Relaxed structures: Ti5IrGa2

Films of Ti5IrGa2 with (100) faces were cut to different thicknesses. Each has the bulk's composition, and bare surfaces. Indices refer to the conventional cell of the ordered crystal (I4/mmm). On the tetragonal axes of the simpler crystal in which Ti and Ir aren't told apart, (100) is of the type {110}. The in-plane lattice was held at the bulk's, and all atoms relaxed.

Ti5IrGa2 (I4/mmm), relaxed in r2SCAN+D3(BJ):
{"group": "I4/mmm", "cell": {"a": 4.515, "c": 11.91}, "sites": [["Ga", "4e", 0, 0, 0.2461], ["Ir", "2b", 0, 0, 0.5], ["Ti", "2a", 0, 0, 0], ["Ti", "8g", 0, 0.5, 0.122]]}

The (100) surface of Ti5IrGa2 (I4/mmm), 4.5 Å film, relaxed in r2SCAN:
16
Lattice="4.5406 0 0 0 12.0037 0 0 0 15.2556" pbc="T T F"
Ga 2.27 3.18 6.149
Ga 2.27 8.824 6.149
Ti 2.27 6.002 6.318
Ti 0 1.4 6.45
Ti 0 10.604 6.45
Ir 2.27 0 6.613
Ti 0 4.341 6.867
Ti 0 7.663 6.867
Ti 2.27 1.661 8.389
Ti 2.27 10.343 8.389
Ir 0 6.002 8.643
Ti 2.27 4.602 8.806
Ti 2.27 7.402 8.806
Ti 0 0 8.937
Ga 0 2.822 9.107
Ga 0 9.182 9.107

The (100) surface of Ti5IrGa2 (I4/mmm), 4.5 Å film, relaxed in PBEsol:
16
Lattice="4.5111 0 0 0 11.8962 0 0 0 15.2556" pbc="T T F"
Ga 2.256 3.093 6.148
Ga 2.256 8.804 6.148
Ti 2.256 5.948 6.343
Ti 0 1.389 6.513
Ti 0 10.507 6.513
Ir 2.256 0 6.634
Ti 0 4.302 6.827
Ti 0 7.594 6.827
Ti 2.256 1.646 8.428
Ti 2.256 10.25 8.428
Ir 0 5.948 8.622
Ti 2.256 4.559 8.742
Ti 2.256 7.338 8.742
Ti 0 0 8.913
Ga 0 2.855 9.107
Ga 0 9.041 9.107

The (100) surface of Ti5IrGa2 (I4/mmm), 6.8 Å film, relaxed in r2SCAN:
24
Lattice="4.5406 0 0 0 12.0037 0 0 0 17.5112" pbc="T T F"
Ga 2.27 3.027 6.178
Ga 2.27 8.977 6.178
Ti 0 1.433 6.428
Ti 2.27 6.002 6.395
Ti 0 10.57 6.428
Ir 2.27 0 6.746
Ti 0 4.458 6.653
Ti 0 7.545 6.653
Ti 0 0 8.756
Ti 2.27 1.555 8.756
Ga 0 2.839 8.756
Ti 2.27 4.531 8.756
Ir 0 6.002 8.756
Ti 2.27 7.473 8.756
Ga 0 9.165 8.756
Ti 2.27 10.448 8.756
Ir 2.27 0 10.765
Ti 0 4.458 10.859
Ti 0 7.545 10.859
Ti 0 1.433 11.083
Ti 2.27 6.002 11.116
Ti 0 10.57 11.083
Ga 2.27 3.027 11.333
Ga 2.27 8.977 11.333

The (100) surface of Ti5IrGa2 (I4/mmm), 6.8 Å film, relaxed in PBEsol:
24
Lattice="4.5111 0 0 0 11.8962 0 0 0 17.5112" pbc="T T F"
Ga 2.256 2.986 6.207
Ga 2.256 8.91 6.207
Ti 2.256 5.948 6.447
Ti 0 1.427 6.48
Ti 0 10.469 6.48
Ti 0 4.435 6.63
Ti 0 7.461 6.63
Ir 2.256 0 6.749
Ti 0 0 8.756
Ti 2.256 1.546 8.756
Ga 0 2.863 8.756
Ti 2.256 4.5 8.756
Ir 0 5.948 8.756
Ti 2.256 7.396 8.756
Ga 0 9.033 8.756
Ti 2.256 10.35 8.756
Ir 2.256 0 10.763
Ti 0 4.435 10.882
Ti 0 7.461 10.882
Ti 0 1.427 11.032
Ti 0 10.469 11.032
Ti 2.256 5.948 11.064
Ga 2.256 2.986 11.304
Ga 2.256 8.91 11.304

The (100) surface of Ti5IrGa2 (I4/mmm), 9.0 Å film, relaxed in r2SCAN:
32
Lattice="4.5406 0 0 0 12.0037 0 0 0 19.7668" pbc="T T F"
Ga 2.27 3.013 6.116
Ga 2.27 8.99 6.116
Ti 2.27 6.002 6.282
Ti 0 1.427 6.516
Ti 0 10.576 6.516
Ir 2.27 0 6.723
Ti 0 4.384 6.673
Ti 0 7.619 6.673
Ti 2.27 4.546 8.606
Ti 2.27 7.458 8.606
Ti 2.27 1.49 8.699
Ir 0 6.002 8.703
Ti 2.27 10.514 8.699
Ga 0 2.882 8.847
Ga 0 9.122 8.847
Ti 0 0 8.881
Ga 2.27 3.12 10.92
Ti 2.27 6.002 10.886
Ga 2.27 8.884 10.92
Ir 2.27 0 11.064
Ti 0 4.512 11.068
Ti 0 7.492 11.068
Ti 0 1.456 11.161
Ti 0 10.548 11.161
Ir 0 6.002 13.043
Ti 2.27 1.618 13.094
Ti 2.27 10.386 13.094
Ti 2.27 4.575 13.251
Ti 2.27 7.429 13.251
Ti 0 0 13.485
Ga 0 2.989 13.651
Ga 0 9.015 13.651

The (100) surface of Ti5IrGa2 (I4/mmm), 9.0 Å film, relaxed in PBEsol:
32
Lattice="4.5111 0 0 0 11.8962 0 0 0 19.7668" pbc="T T F"
Ga 2.256 2.955 6.173
Ga 2.256 8.941 6.173
Ti 2.256 5.948 6.395
Ti 0 1.416 6.549
Ti 0 10.48 6.549
Ti 0 4.395 6.633
Ti 0 7.501 6.633
Ir 2.256 0 6.734
Ti 2.256 4.498 8.635
Ti 2.256 7.398 8.635
Ti 2.256 1.469 8.727
Ir 0 5.948 8.715
Ti 2.256 10.427 8.727
Ga 0 2.885 8.82
Ga 0 9.012 8.82
Ti 0 0 8.872
Ga 2.256 3.063 10.947
Ti 2.256 5.948 10.895
Ga 2.256 8.833 10.947
Ti 0 4.479 11.04
Ti 0 7.417 11.04
Ir 2.256 0 11.051
Ti 0 1.45 11.132
Ti 0 10.447 11.132
Ir 0 5.948 13.033
Ti 2.256 1.553 13.134
Ti 2.256 10.343 13.134
Ti 2.256 4.532 13.218
Ti 2.256 7.364 13.218
Ti 0 0 13.371
Ga 0 2.993 13.594
Ga 0 8.903 13.594

The (100) surface of Ti5IrGa2 (I4/mmm), 11.3 Å film, relaxed in r2SCAN:
40
Lattice="4.5406 0 0 0 12.0037 0 0 0 22.0224" pbc="T T F"
Ga 2.27 3.02 6.146
Ga 2.27 8.984 6.146
Ti 0 1.426 6.446
Ti 2.27 6.002 6.395
Ti 0 10.578 6.446
Ti 0 4.447 6.608
Ti 0 7.557 6.608
Ir 2.27 0 6.696
Ti 2.27 1.501 8.69
Ti 2.27 4.538 8.688
Ir 0 6.002 8.741
Ti 2.27 7.466 8.688
Ti 2.27 10.503 8.69
Ti 0 0 8.801
Ga 0 2.912 8.764
Ga 0 9.091 8.764
Ir 2.27 0 11.011
Ti 0 1.437 11.011
Ga 2.27 3.05 11.011
Ti 0 4.553 11.011
Ti 2.27 6.002 11.011
Ti 0 7.451 11.011
Ga 2.27 8.954 11.011
Ti 0 10.567 11.011
Ti 0 0 13.221
Ti 2.27 1.501 13.333
Ga 0 2.912 13.258
Ti 2.27 4.538 13.334
Ir 0 6.002 13.281
Ti 2.27 7.466 13.334
Ga 0 9.091 13.258
Ti 2.27 10.503 13.333
Ir 2.27 0 15.326
Ti 0 4.447 15.414
Ti 0 7.557 15.414
Ti 0 1.426 15.577
Ti 2.27 6.002 15.627
Ti 0 10.578 15.577
Ga 2.27 3.02 15.877
Ga 2.27 8.984 15.877

The (100) surface of Ti5IrGa2 (I4/mmm), 11.3 Å film, relaxed in PBEsol:
40
Lattice="4.5111 0 0 0 11.8962 0 0 0 22.0224" pbc="T T F"
Ga 2.256 2.978 6.204
Ga 2.256 8.918 6.204
Ti 0 1.411 6.493
Ti 2.256 5.948 6.461
Ti 0 10.485 6.493
Ti 0 4.44 6.605
Ti 0 7.456 6.605
Ir 2.256 0 6.714
Ti 2.256 1.482 8.72
Ti 2.256 4.497 8.711
Ti 2.256 7.399 8.711
Ti 2.256 10.414 8.72
Ti 0 0 8.812
Ga 0 2.909 8.766
Ir 0 5.948 8.759
Ga 0 8.987 8.766
Ir 2.256 0 11.011
Ti 0 1.434 11.011
Ga 2.256 3.02 11.011
Ti 0 4.508 11.011
Ti 2.256 5.948 11.011
Ti 0 7.388 11.011
Ga 2.256 8.877 11.011
Ti 0 10.462 11.011
Ti 0 0 13.21
Ti 2.256 1.482 13.302
Ga 0 2.909 13.256
Ti 2.256 4.497 13.311
Ir 0 5.948 13.264
Ti 2.256 7.399 13.311
Ga 0 8.987 13.256
Ti 2.256 10.414 13.302
Ir 2.256 0 15.308
Ti 0 4.44 15.418
Ti 0 7.456 15.418
Ti 0 1.411 15.53
Ti 0 10.485 15.53
Ti 2.256 5.948 15.561
Ga 2.256 2.978 15.818
Ga 2.256 8.918 15.818

The (100) surface of Ti5IrGa2 (I4/mmm), 11.3 Å film, relaxed in r2SCAN+D3(BJ):
40
Lattice="4.5139 0 0 0 11.9186 0 0 0 22.0224" pbc="T T F"
Ga 2.257 2.993 6.155
Ga 2.257 8.926 6.155
Ti 2.257 5.959 6.407
Ti 0 1.419 6.457
Ti 0 10.499 6.457
Ti 0 4.417 6.608
Ti 0 7.501 6.608
Ir 2.257 0 6.7
Ti 2.257 1.495 8.702
Ti 2.257 4.501 8.698
Ir 0 5.959 8.75
Ti 2.257 7.418 8.698
Ti 2.257 10.424 8.702
Ti 0 0 8.811
Ga 0 2.9 8.77
Ga 0 9.018 8.77
Ir 2.257 0 11.011
Ti 0 1.434 11.011
Ga 2.257 3.026 11.011
Ti 0 4.518 11.011
Ti 2.257 5.959 11.011
Ti 0 7.401 11.011
Ga 2.257 8.893 11.011
Ti 0 10.484 11.011
Ti 0 0 13.211
Ti 2.257 1.495 13.321
Ga 0 2.9 13.253
Ti 2.257 4.501 13.325
Ir 0 5.959 13.273
Ti 2.257 7.418 13.325
Ga 0 9.018 13.253
Ti 2.257 10.424 13.321
Ir 2.257 0 15.322
Ti 0 4.417 15.414
Ti 0 7.501 15.414
Ti 0 1.419 15.566
Ti 2.257 5.959 15.615
Ti 0 10.499 15.566
Ga 2.257 2.993 15.867
Ga 2.257 8.926 15.867
